Relaxed structures: GaAlP2

One point defect at a time was put into strained GaAlP2: P vacancy (next to 1 Al and 3 Ga); P-on-Ga antisite. The perfect cell has 32 atoms. Its lattice was held, and the atoms relaxed.

GaAlP2 (Pmn21), under +1.5% of biaxial strain in the (001) plane, relaxed in PBEsol (VASP):
{"group": "Pmn2_1", "cell": {"a": 3.916, "b": 7.831, "c": 5.372}, "sites": [["Al", "2a", 0, 0.8748, 0.9998], ["Ga", "2a", 0, 0.3761, 0.0001], ["P", "2a", 0, 0.1259, 0.2494], ["P", "2a", 0, 0.6246, 0.2508]]}

A neutral P vacancy (next to 1 Al and 3 Ga) in GaAlP2 (Pmn21), under +1.5% of biaxial strain in the (001) plane, 32-atom cell, spin-polarized, relaxed in PBEsol (VASP):
31
Lattice="0 7.8306 5.3721 0 -7.8306 5.3721 7.8313 0 5.3721" pbc="T T T"
Al 1.963 0.973 2.621
P 0 -2.965 4.027
P 0 0.929 3.978
P 3.912 0.988 4.025
Al 0 6.605 5.035
Ga 0 -4.909 5.421
Al 0 -1.014 5.397
Al 3.903 -0.991 5.385
Ga 3.984 2.98 5.363
Ga 0 2.682 5.507
P 5.949 -1.006 6.601
P 1.883 6.825 6.601
P 1.947 -0.981 6.748
P 1.991 2.982 6.686
P 1.923 -4.804 6.802
P 5.908 3.026 6.802
Ga 5.896 -2.891 8.033
Al 1.953 0.997 8.049
Al 5.868 0.973 7.993
Ga 1.936 4.94 8.033
Ga 1.81 -2.836 8.297
Ga 6.022 4.994 8.297
P 3.948 -2.918 9.382
P 0 0.965 9.393
P 3.92 0.988 9.397
P 3.883 4.912 9.382
Ga 3.847 2.98 10.735
Al 3.929 -0.991 10.758
P 5.884 -0.981 12.121
P 5.84 2.982 12.059
Al 5.878 0.997 13.421

A neutral P-on-Ga antisite in GaAlP2 (Pmn21), under +1.5% of biaxial strain in the (001) plane, 32-atom cell, relaxed in PBEsol (VASP):
32
Lattice="0 7.8306 5.3721 0 -7.8306 5.3721 7.8313 0 5.3721" pbc="T T T"
Al 1.947 0.975 2.679
P 0 -2.884 4.026
P 0 0.995 4.032
P 3.905 0.986 4.029
P 0 4.881 4.026
P 0 -4.88 5.358
Al 0 -0.95 5.388
Al 3.918 -0.981 5.372
Ga 0 2.944 5.374
Ga 3.894 2.944 5.363
Al 0 6.824 5.382
P 1.985 -4.886 6.712
P 1.963 -0.977 6.719
P 5.873 -0.995 6.721
P 1.951 2.937 6.72
P 5.846 2.945 6.712
P 1.958 6.836 6.721
Ga 5.863 -2.951 8.065
Ga 1.948 -2.933 8.054
Al 1.964 0.98 8.067
Al 5.884 0.975 8.051
Ga 1.968 4.879 8.065
Ga 5.884 4.898 8.054
P 3.906 -2.94 9.396
P 0 0.922 9.392
P 3.927 0.986 9.401
P 3.926 4.891 9.396
Al 3.914 -0.981 10.744
Ga 3.938 2.944 10.735
P 5.869 -0.977 12.091
P 5.88 2.937 12.092
Al 5.867 0.98 13.44
